Relaxed structures: Ni5Si

Films of Ni5Si with (10-10) faces were cut to different thicknesses. Each has the bulk's composition, and bare surfaces. The in-plane lattice was held at the bulk's, and all atoms relaxed.

The (10-10) surface of Ni5Si (P-62m), 3.7 Å film, spin-polarized, relaxed in r2SCAN:
6
Lattice="3.9978 0 0 0 4.2427 0 0 0 15.4475" pbc="T T F"
Ni 1.999 2.844 6.572
Ni 0 4.218 6.577
Ni 1.999 0.749 7.724
Si 0 2.098 7.724
Ni 1.999 2.844 8.875
Ni 0 4.218 8.87

The (10-10) surface of Ni5Si (P-62m), 3.7 Å film, spin-polarized, relaxed in PBEsol:
6
Lattice="3.9891 0 0 0 4.2391 0 0 0 15.4475" pbc="T T F"
Ni 1.995 2.844 6.572
Ni 0 4.215 6.576
Ni 1.995 0.742 7.724
Si 0 2.097 7.724
Ni 1.995 2.844 8.876
Ni 0 4.215 8.872

The (10-10) surface of Ni5Si (P-62m), 7.3 Å film, relaxed in r2SCAN:
12
Lattice="3.9978 0 0 0 4.2427 0 0 0 19.1188" pbc="T T F"
Ni 1.999 2.857 6.562
Ni 0 4.169 6.624
Ni 1.999 0.737 7.706
Si 0 2.094 7.698
Ni 1.999 2.848 8.934
Ni 0 0.024 8.997
Ni 0 2.145 10.121
Ni 1.999 0.727 10.185
Ni 1.999 2.858 11.412
Si 0 4.215 11.42
Ni 0 2.048 12.495
Ni 1.999 0.735 12.557

The (10-10) surface of Ni5Si (P-62m), 7.3 Å film, relaxed in PBEsol:
12
Lattice="3.9891 0 0 0 4.2391 0 0 0 19.1188" pbc="T T F"
Ni 1.995 2.847 6.564
Ni 0 4.179 6.615
Ni 1.995 0.729 7.709
Si 0 2.097 7.698
Ni 1.995 2.845 8.94
Ni 0 0.022 8.995
Ni 0 2.141 10.124
Ni 1.995 0.725 10.178
Ni 1.995 2.848 11.41
Si 0 4.216 11.42
Ni 0 2.059 12.503
Ni 1.995 0.727 12.555

The (10-10) surface of Ni5Si (P-62m), 11.0 Å film, relaxed in r2SCAN:
18
Lattice="3.9978 0 0 0 4.2427 0 0 0 22.79" pbc="T T F"
Ni 1.999 2.849 6.574
Ni 0 4.166 6.61
Ni 1.999 0.73 7.7
Si 0 2.09 7.706
Ni 1.999 2.837 8.946
Ni 0 0.016 8.977
Ni 1.999 0.72 10.179
Ni 0 2.134 10.166
Si 0 0.01 11.395
Ni 1.999 2.847 11.395
Ni 1.999 0.72 12.612
Ni 0 2.134 12.624
Ni 0 0.016 13.813
Ni 1.999 2.837 13.844
Ni 1.999 0.73 15.09
Si 0 2.09 15.084
Ni 1.999 2.849 16.216
Ni 0 4.166 16.18

The (10-10) surface of Ni5Si (P-62m), 11.0 Å film, relaxed in PBEsol:
18
Lattice="3.9891 0 0 0 4.2391 0 0 0 22.79" pbc="T T F"
Ni 1.995 2.842 6.574
Ni 0 4.178 6.603
Ni 1.995 0.723 7.705
Si 0 2.094 7.705
Ni 0 0.015 8.977
Ni 1.995 2.833 8.953
Ni 1.995 0.717 10.178
Ni 0 2.131 10.167
Si 0 0.009 11.395
Ni 1.995 2.838 11.395
Ni 1.995 0.717 12.612
Ni 0 2.131 12.623
Ni 0 0.015 13.813
Ni 1.995 2.833 13.837
Ni 1.995 0.723 15.085
Si 0 2.094 15.085
Ni 1.995 2.842 16.216
Ni 0 4.178 16.187

The (10-10) surface of Ni5Si (P-62m), 14.7 Å film, relaxed in r2SCAN:
24
Lattice="3.9978 0 0 0 4.2427 0 0 0 26.4613" pbc="T T F"
Ni 1.999 2.847 6.57
Ni 0 4.174 6.607
Ni 1.999 0.727 7.704
Si 0 2.092 7.701
Ni 1.999 2.832 8.941
Ni 0 0.014 8.977
Ni 1.999 0.715 10.182
Ni 0 2.131 10.16
Si 0 0.006 11.4
Ni 1.999 2.84 11.39
Ni 1.999 0.708 12.62
Ni 0 2.127 12.612
Ni 0 0.006 13.85
Ni 1.999 2.829 13.842
Ni 1.999 0.719 15.071
Si 0 2.128 15.062
Ni 0 0.01 16.301
Ni 1.999 2.836 16.279
Ni 1.999 0.711 17.52
Ni 0 2.135 17.485
Ni 1.999 2.848 18.757
Si 0 4.214 18.76
Ni 1.999 0.726 19.891
Ni 0 2.053 19.854

The (10-10) surface of Ni5Si (P-62m), 14.7 Å film, relaxed in PBEsol:
24
Lattice="3.9891 0 0 0 4.2391 0 0 0 26.4613" pbc="T T F"
Ni 1.995 2.841 6.572
Ni 0 4.185 6.602
Ni 1.995 0.721 7.71
Si 0 2.096 7.702
Ni 1.995 2.83 8.95
Ni 0 0.013 8.977
Ni 1.995 0.714 10.182
Ni 0 2.128 10.162
Si 0 0.005 11.399
Ni 1.995 2.833 11.393
Ni 1.995 0.707 12.621
Ni 0 2.124 12.613
Ni 0 0.004 13.849
Ni 1.995 2.826 13.84
Ni 1.995 0.713 15.068
Si 0 2.124 15.062
Ni 0 0.008 16.299
Ni 1.995 2.833 16.28
Ni 1.995 0.71 17.512
Ni 0 2.132 17.484
Ni 1.995 2.841 18.751
Si 0 4.216 18.76
Ni 1.995 0.721 19.889
Ni 0 2.066 19.859
